BaNd2FeS5 (I4/mcm)

The starting structure is Materials Project mp-16533.

VASP relaxed the atoms and the lattice in PBE, with PBE PAW potentials (S, Fe_pv, Ba_sv_GW, Nd_3), a 520 eV cutoff, Gaussian smearing of 0.05 eV and 4×4×4 k-points along the computed cell's own vectors. The spins are collinear and spin–orbit coupling is left out, so no moment has an orbital part. An atom's moment is the part within a sphere round it, so the atoms' moments needn't add up to the cell's. In a test, such moments on V to Ni lay typically 0.2 to 0.4 μB from measured ordered moments. In a test, a search of spin orders like the one below ended with antiparallel spins for three in four known antiferromagnets, and with parallel ones for seven in eight ferromagnets.

Computing times, on virtual CPUs of a shared server
Method | k-points | Work | Runs | Total CPU time
PBE (VASP) | 4×4×4 | 1 cell of 18 atoms, relaxed | 3 | 94 min
A total includes any relaxation, mostly from another method's geometry, and further runs for band edges, spin states, other properties or references, whose cells and meshes can differ.

The 4f electrons of Nd are frozen in the core, as in Nd³⁺, so no computed moment includes theirs. By Hund's rules the free ion has 3.27 μB, from spin and orbit together, and a crystal's field can lower that. The PBE formation energy is against the pure elements, each relaxed by the same method. It includes the fitted corrections of Wang et al. (2021) that the Materials Project uses: −0.503 eV for each S. In a test on known compounds, such values lay typically 0.05 eV per atom from measured enthalpies, and over 0.18 in one case of ten. It doesn't show whether the crystal is stable against other compounds.

The crystal is tetragonal (I4/mcm). Its 18-atom cell in extended XYZ format, in Å:
18
Lattice="-3.9432 3.9432 6.741 3.9432 -3.9432 6.741 3.9432 3.9432 -6.741" pbc="T T T"
S 2.776 -1.167 8.57
S 2.776 -1.167 4.912
S 1.167 5.11 -1.829
S 2.776 1.167 -1.829
S 1.167 2.776 4.912
S 1.167 2.776 8.57
S 2.776 1.167 1.829
S 1.167 5.11 1.829
S 0 0 6.741
S 0 0 0
Fe 0 3.943 3.37
Fe 3.943 0 3.37
Ba 0 0 3.37
Ba 0 0 10.111
Nd 1.277 2.667 0
Nd 5.22 1.277 0
Nd -1.277 2.667 6.741
Nd 2.667 1.277 6.741

Spin moments in μB, without the 4f electrons of Nd, in the same order of atoms:
PBE: 0.09 0.09 0.09 0.09 0.09 0.09 0.09 0.09 0.04 0.04 3.15 3.15 0.00 0.00 0.02 0.02 0.02 0.02

Property | Method and value
Net spin moment of the 18-atom cell, without the 4f electrons of Nd | PBE gives 8.00 μB
Formation energy | PBE gives −1.976 eV/atom
Volume | PBE gives 23.29 Å³ per atom

In PBE the state given has parallel spins, and no gap or one of under 0.1 eV. Its spins started with sizes of 5 μB on Fe. The crystal was first relaxed from a start with parallel spins, and one other pattern of signs was then tried at that geometry. The first state is the one given. The other had antiparallel spins that cancel, and lay 130 meV per atom of Fe above it. An order that wasn't tried may lie lower. The relaxation kept the symmetry of the atoms and their starting spins. Any distortions of under 0.02 Å were then averaged out.